Relaxed structures: Ni3Sn

Films of Ni3Sn with (001) faces were cut to different thicknesses. Each has the bulk's composition, and bare surfaces. The in-plane lattice was held at the bulk's, and all atoms relaxed.

The (001) surface of Ni3Sn (Pmmn), 4.5 Å film, relaxed in r2SCAN (VASP):
8
Lattice="4.2286 0 0 0 5.2871 0 0 0 15.9683" pbc="T T F"
Sn 2.114 0 6.471
Ni 2.114 2.644 6.812
Ni 0 1.398 7.195
Ni 0 3.889 7.195
Ni 2.114 1.245 8.774
Ni 2.114 4.042 8.774
Ni 0 0 9.156
Sn 0 2.644 9.498

The (001) surface of Ni3Sn (Pmmn), 4.5 Å film, relaxed in PBEsol (VASP):
8
Lattice="4.2084 0 0 0 5.2602 0 0 0 15.9683" pbc="T T F"
Sn 2.104 0 6.472
Ni 2.104 2.63 6.809
Ni 0 1.393 7.197
Ni 0 3.868 7.197
Ni 2.104 1.237 8.771
Ni 2.104 4.023 8.771
Ni 0 0 9.159
Sn 0 2.63 9.497

The (001) surface of Ni3Sn (Pmmn), 9.0 Å film, relaxed in r2SCAN (VASP):
16
Lattice="4.2286 0 0 0 5.2871 0 0 0 20.457" pbc="T T F"
Sn 2.114 0 6.459
Ni 2.114 2.644 6.772
Ni 0 1.362 7.202
Ni 0 3.925 7.202
Ni 2.114 1.289 8.752
Ni 2.114 3.998 8.752
Ni 0 0 9.35
Sn 0 2.644 9.446
Sn 2.114 0 11.011
Ni 2.114 2.644 11.107
Ni 0 1.355 11.705
Ni 0 3.932 11.705
Ni 2.114 1.282 13.255
Ni 2.114 4.005 13.255
Ni 0 0 13.685
Sn 0 2.644 13.998

The (001) surface of Ni3Sn (Pmmn), 9.0 Å film, relaxed in PBEsol (VASP):
16
Lattice="4.2084 0 0 0 5.2602 0 0 0 20.457" pbc="T T F"
Sn 2.104 0 6.461
Ni 2.104 2.63 6.764
Ni 0 1.357 7.211
Ni 0 3.903 7.211
Ni 2.104 1.284 8.747
Ni 2.104 3.976 8.747
Ni 0 0 9.353
Sn 0 2.63 9.456
Sn 2.104 0 11.001
Ni 2.104 2.63 11.104
Ni 0 1.346 11.71
Ni 0 3.914 11.71
Ni 2.104 1.273 13.246
Ni 2.104 3.987 13.246
Ni 0 0 13.693
Sn 0 2.63 13.996

The (001) surface of Ni3Sn (Pmmn), 13.5 Å film, relaxed in r2SCAN (VASP):
24
Lattice="4.2286 0 0 0 5.2871 0 0 0 24.9456" pbc="T T F"
Sn 2.114 0 6.442
Ni 2.114 2.644 6.76
Ni 0 1.365 7.193
Ni 0 3.922 7.193
Ni 2.114 1.288 8.738
Ni 2.114 3.999 8.738
Ni 0 0 9.34
Sn 0 2.644 9.443
Sn 2.114 0 10.996
Ni 2.114 2.644 11.1
Ni 0 1.333 11.708
Ni 0 3.954 11.708
Ni 2.114 1.31 13.238
Ni 2.114 3.977 13.238
Ni 0 0 13.846
Sn 0 2.644 13.949
Sn 2.114 0 15.503
Ni 2.114 2.644 15.606
Ni 0 1.355 16.207
Ni 0 3.932 16.207
Ni 2.114 1.278 17.753
Ni 2.114 4.009 17.753
Ni 0 0 18.186
Sn 0 2.644 18.503

The (001) surface of Ni3Sn (Pmmn), 13.5 Å film, relaxed in PBEsol (VASP):
24
Lattice="4.2084 0 0 0 5.2602 0 0 0 24.9456" pbc="T T F"
Sn 2.104 0 6.456
Ni 2.104 2.63 6.769
Ni 0 1.359 7.211
Ni 0 3.901 7.211
Ni 2.104 1.283 8.746
Ni 2.104 3.977 8.746
Ni 0 0 9.35
Sn 0 2.63 9.459
Sn 2.104 0 10.995
Ni 2.104 2.63 11.102
Ni 0 1.326 11.715
Ni 0 3.934 11.715
Ni 2.104 1.304 13.23
Ni 2.104 3.956 13.23
Ni 0 0 13.843
Sn 0 2.63 13.95
Sn 2.104 0 15.487
Ni 2.104 2.63 15.595
Ni 0 1.347 16.2
Ni 0 3.913 16.2
Ni 2.104 1.271 17.734
Ni 2.104 3.989 17.734
Ni 0 0 18.176
Sn 0 2.63 18.49
